Relaxed structures: In2Ga2AsSb3

In In2Ga2AsSb3, one In atom in 8 (site 2 of 2) was replaced by Si, Zn or Pb. All runs used one cell of 32 atoms, in which the atoms and the lattice relaxed.

In2Ga2AsSb3 (R3m), relaxed in r2SCAN:
{"group": "R3m", "cell": {"a": 4.411, "c": 43.419}, "sites": [["As", "3a", 0, 0, 0.0621], ["Ga", "3a", 0, 0, 0.0054], ["Ga", "3a", 0, 0, 0.7446], ["In", "3a", 0, 0, 0.2539], ["In", "3a", 0, 0, 0.4973], ["Sb", "3a", 0, 0, 0.3189], ["Sb", "3a", 0, 0, 0.5621], ["Sb", "3a", 0, 0, 0.8058]]}

Si substituting for In (site 2 of 2) in In2Ga2AsSb3 (R3m), 1 in 8, relaxed in r2SCAN:
{"group": "R3m", "cell": {"a": 8.818, "c": 43.063}, "sites": [["As", "3a", 0, 0, 0.9373], ["As", "9b", 0.1683, 0.3365, 0.2712], ["Ga", "3a", 0, 0, 0.256], ["Ga", "3a", 0, 0, 0.994], ["Ga", "9b", 0, 0.5, 0.995], ["Ga", "9b", 0.0008, 0.5004, 0.2568], ["In", "3a", 0, 0, 0.504], ["In", "9b", 0.0049, 0.5024, 0.5025], ["In", "9b", 0.1689, 0.3377, 0.0787], ["Sb", "3a", 0, 0, 0.1925], ["Sb", "3a", 0, 0, 0.4388], ["Sb", "3a", 0, 0, 0.6843], ["Sb", "9b", 0.0005, 0.5003, 0.6805], ["Sb", "9b", 0.0158, 0.5079, 0.436], ["Sb", "9b", 0.1669, 0.3337, 0.5282], ["Si", "3a", 0, 0, 0.7462]]}

Si substituting for In (site 2 of 2) in In2Ga2AsSb3 (R3m), 1 in 8, relaxed in PBE:
{"group": "R3m", "cell": {"a": 8.924, "c": 43.622}, "sites": [["As", "3a", 0, 0, 0.0626], ["As", "9b", 0.0031, 0.5016, 0.062], ["Ga", "3a", 0, 0, 0.0058], ["Ga", "3a", 0, 0, 0.7441], ["Ga", "9b", 0.1667, 0.3333, 0.3382], ["Ga", "9b", 0.1671, 0.3342, 0.0767], ["In", "3a", 0, 0, 0.4961], ["In", "9b", 0.0046, 0.5023, 0.2545], ["In", "9b", 0.1693, 0.3385, 0.831], ["Sb", "3a", 0, 0, 0.3154], ["Sb", "3a", 0, 0, 0.5612], ["Sb", "3a", 0, 0, 0.8078], ["Sb", "9b", 0.0004, 0.5002, 0.8053], ["Sb", "9b", 0.167, 0.3339, 0.6527], ["Sb", "9b", 0.1749, 0.3497, 0.8974], ["Si", "3a", 0, 0, 0.2537]]}

Zn substituting for In (site 2 of 2) in In2Ga2AsSb3 (R3m), 1 in 8, relaxed in r2SCAN:
{"group": "R3m", "cell": {"a": 8.732, "c": 43.442}, "sites": [["As", "3a", 0, 0, 0.0617], ["As", "9b", 0.0005, 0.5002, 0.0616], ["Ga", "3a", 0, 0, 0.005], ["Ga", "3a", 0, 0, 0.7445], ["Ga", "9b", 0.0047, 0.5024, 0.0048], ["Ga", "9b", 0.1667, 0.3333, 0.0777], ["In", "3a", 0, 0, 0.4977], ["In", "9b", 0.1668, 0.3336, 0.8324], ["In", "9b", 0.1699, 0.3398, 0.5869], ["Sb", "3a", 0, 0, 0.3158], ["Sb", "3a", 0, 0, 0.5621], ["Sb", "3a", 0, 0, 0.8061], ["Sb", "9b", 0.0008, 0.5004, 0.3184], ["Sb", "9b", 0.0017, 0.5008, 0.8055], ["Sb", "9b", 0.1771, 0.3542, 0.8966], ["Zn", "3a", 0, 0, 0.2555]]}

Zn substituting for In (site 2 of 2) in In2Ga2AsSb3 (R3m), 1 in 8, relaxed in PBE:
{"group": "R3m", "cell": {"a": 8.846, "c": 43.953}, "sites": [["As", "3a", 0, 0, 0.9383], ["As", "9b", 0.1669, 0.3337, 0.2717], ["Ga", "3a", 0, 0, 0.2555], ["Ga", "3a", 0, 0, 0.9951], ["Ga", "9b", 0, 0.5, 0.2557], ["Ga", "9b", 0.1689, 0.3378, 0.3286], ["In", "3a", 0, 0, 0.5022], ["In", "9b", 0.0003, 0.5002, 0.5009], ["In", "9b", 0.007, 0.5035, 0.7466], ["Sb", "3a", 0, 0, 0.1938], ["Sb", "3a", 0, 0, 0.4378], ["Sb", "3a", 0, 0, 0.6842], ["Sb", "9b", 0.0215, 0.5108, 0.4367], ["Sb", "9b", 0.1671, 0.3341, 0.0151], ["Sb", "9b", 0.1674, 0.3349, 0.5277], ["Zn", "3a", 0, 0, 0.7443]]}

Pb substituting for In (site 2 of 2) in In2Ga2AsSb3 (R3m), 1 in 8, relaxed in r2SCAN:
{"group": "R3m", "cell": {"a": 8.871, "c": 43.512}, "sites": [["As", "3a", 0, 0, 0.0627], ["As", "9b", 0.1667, 0.3334, 0.396], ["Ga", "3a", 0, 0, 0.0062], ["Ga", "3a", 0, 0, 0.7439], ["Ga", "9b", 0.167, 0.3339, 0.0771], ["Ga", "9b", 0.1683, 0.3365, 0.3395], ["In", "3a", 0, 0, 0.4968], ["In", "9b", 0.0039, 0.5019, 0.2547], ["In", "9b", 0.1669, 0.3338, 0.8293], ["Pb", "3a", 0, 0, 0.2539], ["Sb", "3a", 0, 0, 0.3217], ["Sb", "3a", 0, 0, 0.5618], ["Sb", "3a", 0, 0, 0.8053], ["Sb", "9b", 0.0115, 0.5058, 0.5612], ["Sb", "9b", 0.167, 0.334, 0.6528], ["Sb", "9b", 0.1672, 0.3344, 0.1387]]}

Pb substituting for In (site 2 of 2) in In2Ga2AsSb3 (R3m), 1 in 8, relaxed in PBE:
{"group": "R3m", "cell": {"a": 8.985, "c": 44.042}, "sites": [["As", "3a", 0, 0, 0.0626], ["As", "9b", 0.0002, 0.5001, 0.0626], ["Ga", "3a", 0, 0, 0.0061], ["Ga", "3a", 0, 0, 0.744], ["Ga", "9b", 0.1669, 0.3338, 0.0771], ["Ga", "9b", 0.1682, 0.3365, 0.3394], ["In", "3a", 0, 0, 0.4968], ["In", "9b", 0.0045, 0.5022, 0.2547], ["In", "9b", 0.167, 0.334, 0.8294], ["Pb", "3a", 0, 0, 0.2536], ["Sb", "3a", 0, 0, 0.3213], ["Sb", "3a", 0, 0, 0.5618], ["Sb", "3a", 0, 0, 0.8055], ["Sb", "9b", 0.0122, 0.5061, 0.5613], ["Sb", "9b", 0.167, 0.3341, 0.6528], ["Sb", "9b", 0.1672, 0.3344, 0.1388]]}
